Relaxed structures: TaIrSi2

Biaxial strain was applied to TaIrSi2 in the (001) plane. Positive strain is tensile. Indices refer to the conventional cell of the ordered crystal (Pmn21). The atoms and the rest of the lattice relaxed, so that the only stress is the imposed one.

TaIrSi2 (Pmn21), -3% biaxial strain in the (001) plane, relaxed in PBE (VASP):
{"group": "Pmn2_1", "cell": {"a": 4.002, "b": 5.434, "c": 5.194}, "sites": [["Ir", "2a", 0, 0.6079, 0.1437], ["Si", "2a", 0, 0.2246, 0.8582], ["Si", "2a", 0, 0.6562, 0.6391], ["Ta", "2a", 0, 0.0956, 0.359]]}

TaIrSi2 (Pmn21), -1.5% biaxial strain in the (001) plane, relaxed in PBE (VASP):
{"group": "Pmn2_1", "cell": {"a": 4.064, "b": 5.518, "c": 5.103}, "sites": [["Ir", "2a", 0, 0.6057, 0.1417], ["Si", "2a", 0, 0.225, 0.8572], ["Si", "2a", 0, 0.6577, 0.6414], ["Ta", "2a", 0, 0.0917, 0.3597]]}

TaIrSi2 (Pmn21), +1.5% biaxial strain in the (001) plane, relaxed in PBE (VASP):
{"group": "Pmn2_1", "cell": {"a": 4.188, "b": 5.686, "c": 4.961}, "sites": [["Ir", "2a", 0, 0.6029, 0.1372], ["Si", "2a", 0, 0.2276, 0.857], ["Si", "2a", 0, 0.6639, 0.6429], ["Ta", "2a", 0, 0.0848, 0.363]]}

TaIrSi2 (Pmn21), +3% biaxial strain in the (001) plane, relaxed in PBE (VASP):
{"group": "Pmn2_1", "cell": {"a": 4.25, "b": 5.77, "c": 4.898}, "sites": [["Ir", "2a", 0, 0.602, 0.1342], ["Si", "2a", 0, 0.23, 0.8575], ["Si", "2a", 0, 0.6697, 0.6428], ["Ta", "2a", 0, 0.0815, 0.3655]]}

TaIrSi2 (Pmn21), +3% biaxial strain in the (001) plane, other dimensions held, relaxed in PBE (VASP):
{"group": "Pmn2_1", "cell": {"a": 4.25, "b": 5.77, "c": 5.029}, "sites": [["Ir", "2a", 0, 0.6029, 0.1379], ["Si", "2a", 0, 0.2291, 0.8561], ["Si", "2a", 0, 0.6627, 0.6436], ["Ta", "2a", 0, 0.0842, 0.3624]]}
